Relaxed structures: LaScAl2O6

Biaxial strain was applied to LaScAl2O6 in the (001) plane. Positive strain is tensile. Indices refer to the conventional cell of the ordered crystal (Imm2). The atoms and the rest of the lattice relaxed, so that the only stress is the imposed one.

LaScAl2O6 (Imm2), relaxed in r2SCAN (VASP):
{"group": "Imm2", "cell": {"a": 5.3, "b": 7.414, "c": 5.227}, "sites": [["Al", "4d", 0, 0.2518, 0.5], ["La", "2b", 0, 0.5, 0.003], ["O", "2a", 0, 0, 0.3811], ["O", "2b", 0, 0.5, 0.5663], ["O", "8e", 0.2318, 0.1993, 0.7704], ["Sc", "2a", 0, 0, 0.968]]}

LaScAl2O6 (Imm2), -1.6% biaxial strain in the (001) plane, relaxed in r2SCAN (VASP):
{"group": "Imm2", "cell": {"a": 5.215, "b": 7.295, "c": 5.277}, "sites": [["Al", "4d", 0, 0.2515, 0.4998], ["La", "2b", 0, 0.5, 0.0003], ["O", "2a", 0, 0, 0.3839], ["O", "2b", 0, 0.5, 0.5672], ["O", "8e", 0.2327, 0.2001, 0.7698], ["Sc", "2a", 0, 0, 0.9699]]}

LaScAl2O6 (Imm2), -1.6% biaxial strain in the (001) plane, relaxed in PBEsol (VASP):
{"group": "Imm2", "cell": {"a": 5.207, "b": 7.28, "c": 5.268}, "sites": [["Al", "4d", 0, 0.2512, 0.4997], ["La", "2b", 0, 0.5, 0.0012], ["O", "2a", 0, 0, 0.3805], ["O", "2b", 0, 0.5, 0.5695], ["O", "8e", 0.2322, 0.1985, 0.77], ["Sc", "2a", 0, 0, 0.9694]]}

LaScAl2O6 (Imm2), -0.8% biaxial strain in the (001) plane, relaxed in r2SCAN (VASP):
{"group": "Imm2", "cell": {"a": 5.258, "b": 7.355, "c": 5.251}, "sites": [["Al", "4d", 0, 0.2516, 0.4998], ["La", "2b", 0, 0.5, 0.0017], ["O", "2a", 0, 0, 0.3825], ["O", "2b", 0, 0.5, 0.5667], ["O", "8e", 0.2322, 0.1998, 0.7701], ["Sc", "2a", 0, 0, 0.969]]}

LaScAl2O6 (Imm2), -0.8% biaxial strain in the (001) plane, relaxed in PBEsol (VASP):
{"group": "Imm2", "cell": {"a": 5.249, "b": 7.339, "c": 5.242}, "sites": [["Al", "4d", 0, 0.2514, 0.4997], ["La", "2b", 0, 0.5, 0.0027], ["O", "2a", 0, 0, 0.3792], ["O", "2b", 0, 0.5, 0.569], ["O", "8e", 0.2317, 0.1981, 0.7703], ["Sc", "2a", 0, 0, 0.9685]]}

LaScAl2O6 (Imm2), +0.8% biaxial strain in the (001) plane, relaxed in r2SCAN (VASP):
{"group": "Imm2", "cell": {"a": 5.342, "b": 7.473, "c": 5.202}, "sites": [["Al", "4d", 0, 0.2521, 0.4998], ["La", "2b", 0, 0.5, 0.9956], ["O", "2a", 0, 0, 0.6203], ["O", "2b", 0, 0.5, 0.4341], ["O", "8e", 0.2313, 0.1989, 0.2293], ["Sc", "2a", 0, 0, 0.033]]}

LaScAl2O6 (Imm2), +0.8% biaxial strain in the (001) plane, relaxed in PBEsol (VASP):
{"group": "Imm2", "cell": {"a": 5.334, "b": 7.458, "c": 5.191}, "sites": [["Al", "4d", 0, 0.2518, 0.5], ["La", "2b", 0, 0.5, 0.9944], ["O", "2a", 0, 0, 0.6234], ["O", "2b", 0, 0.5, 0.432], ["O", "8e", 0.2309, 0.1972, 0.2292], ["Sc", "2a", 0, 0, 0.0335]]}

LaScAl2O6 (Imm2), +1.6% biaxial strain in the (001) plane, relaxed in r2SCAN (VASP):
{"group": "Imm2", "cell": {"a": 5.385, "b": 7.533, "c": 5.178}, "sites": [["Al", "4d", 0, 0.2523, 0.4996], ["La", "2b", 0, 0.5, 0.9942], ["O", "2a", 0, 0, 0.6218], ["O", "2b", 0, 0.5, 0.4343], ["O", "8e", 0.2309, 0.1983, 0.2291], ["Sc", "2a", 0, 0, 0.0342]]}

LaScAl2O6 (Imm2), +1.6% biaxial strain in the (001) plane, relaxed in PBEsol (VASP):
{"group": "Imm2", "cell": {"a": 5.376, "b": 7.517, "c": 5.166}, "sites": [["Al", "4d", 0, 0.252, 0.4998], ["La", "2b", 0, 0.5, 0.9929], ["O", "2a", 0, 0, 0.6248], ["O", "2b", 0, 0.5, 0.4323], ["O", "8e", 0.2305, 0.1966, 0.2289], ["Sc", "2a", 0, 0, 0.0347]]}

LaScAl2O6 (Imm2), +1.6% biaxial strain in the (001) plane, other dimensions held, relaxed in r2SCAN (VASP):
{"group": "Imm2", "cell": {"a": 5.385, "b": 7.533, "c": 5.227}, "sites": [["Al", "4d", 0, 0.2524, 0.4996], ["La", "2b", 0, 0.5, 0.995], ["O", "2a", 0, 0, 0.622], ["O", "2b", 0, 0.5, 0.4326], ["O", "8e", 0.2312, 0.198, 0.2292], ["Sc", "2a", 0, 0, 0.0345]]}

LaScAl2O6 (Imm2), +1.6% biaxial strain in the (001) plane, other dimensions held, relaxed in PBEsol (VASP):
{"group": "Imm2", "cell": {"a": 5.376, "b": 7.517, "c": 5.216}, "sites": [["Al", "4d", 0, 0.2522, 0.4998], ["La", "2b", 0, 0.5, 0.9937], ["O", "2a", 0, 0, 0.6251], ["O", "2b", 0, 0.5, 0.4304], ["O", "8e", 0.2308, 0.1962, 0.2291], ["Sc", "2a", 0, 0, 0.0349]]}
